Relaxed structures: Ga2AlSb3

Biaxial strain was applied to Ga2AlSb3 in the (10-10) plane. Positive strain is tensile. The atoms and the rest of the lattice relaxed, so that the only stress is the imposed one.

Ga2AlSb3 (P3m1), -1% biaxial strain in the (10-10) plane, relaxed in PBEsol:
{"group": "Cm", "cell": {"a": 7.523, "b": 4.274, "c": 21.135, "beta": 90.0}, "sites": [["Al", "2a", 0.1671, 0.5, 0.1662], ["Al", "2a", 0.333, 0, 0.3341], ["Ga", "2a", 0.1666, 0.5, 0.8331], ["Ga", "2a", 0.1668, 0.5, 0.5009], ["Ga", "2a", 0.3332, 0, 0.9989], ["Ga", "2a", 0.3333, 0, 0.667], ["Sb", "2a", 0.1644, 0.5, 0.3761], ["Sb", "2a", 0.1648, 0.5, 0.0405], ["Sb", "2a", 0.1649, 0.5, 0.7083], ["Sb", "2a", 0.335, 0, 0.8743], ["Sb", "2a", 0.3352, 0, 0.5422], ["Sb", "2a", 0.3357, 0, 0.2085]]}

Ga2AlSb3 (P3m1), +1% biaxial strain in the (10-10) plane, relaxed in PBEsol:
{"group": "Cm", "cell": {"a": 7.433, "b": 4.36, "c": 21.562, "beta": 90.0}, "sites": [["Al", "2a", 0.1664, 0.5, 0.8342], ["Al", "2a", 0.3334, 0, 0.6663], ["Ga", "2a", 0.1667, 0.5, 0.4995], ["Ga", "2a", 0.1668, 0.5, 0.1673], ["Ga", "2a", 0.3333, 0, 0.3334], ["Ga", "2a", 0.3334, 0, 0.0014], ["Sb", "2a", 0.1683, 0.5, 0.2914], ["Sb", "2a", 0.1684, 0.5, 0.9591], ["Sb", "2a", 0.1686, 0.5, 0.6235], ["Sb", "2a", 0.3312, 0, 0.7912], ["Sb", "2a", 0.3317, 0, 0.4574], ["Sb", "2a", 0.3318, 0, 0.1253]]}

Ga2AlSb3 (P3m1), +2% biaxial strain in the (10-10) plane, relaxed in PBEsol:
{"group": "Cm", "cell": {"a": 7.393, "b": 4.404, "c": 21.775, "beta": 90.01}, "sites": [["Al", "2a", 0.1666, 0.5, 0.3335], ["Al", "2a", 0.3335, 0, 0.1657], ["Ga", "2a", 0.1668, 0.5, 0.9985], ["Ga", "2a", 0.1671, 0.5, 0.6664], ["Ga", "2a", 0.3329, 0, 0.8325], ["Ga", "2a", 0.333, 0, 0.5003], ["Sb", "2a", 0.1698, 0.5, 0.8749], ["Sb", "2a", 0.1699, 0.5, 0.5427], ["Sb", "2a", 0.1706, 0.5, 0.209], ["Sb", "2a", 0.3296, 0, 0.3767], ["Sb", "2a", 0.33, 0, 0.041], ["Sb", "2a", 0.3302, 0, 0.7088]]}

Ga2AlSb3 (P3m1), +2% biaxial strain in the (10-10) plane, other dimensions held, relaxed in PBEsol:
{"group": "Cm", "cell": {"a": 7.478, "b": 4.404, "c": 21.775, "beta": 90.0}, "sites": [["Al", "2a", 0.1667, 0.5, 0.6664], ["Al", "2a", 0.3333, 0, 0.8342], ["Ga", "2a", 0.167, 0.5, 0.0013], ["Ga", "2a", 0.1671, 0.5, 0.3335], ["Ga", "2a", 0.3328, 0, 0.1673], ["Ga", "2a", 0.333, 0, 0.4996], ["Sb", "2a", 0.1685, 0.5, 0.1252], ["Sb", "2a", 0.1686, 0.5, 0.4575], ["Sb", "2a", 0.169, 0.5, 0.7911], ["Sb", "2a", 0.331, 0, 0.6236], ["Sb", "2a", 0.3314, 0, 0.959], ["Sb", "2a", 0.3314, 0, 0.2913]]}
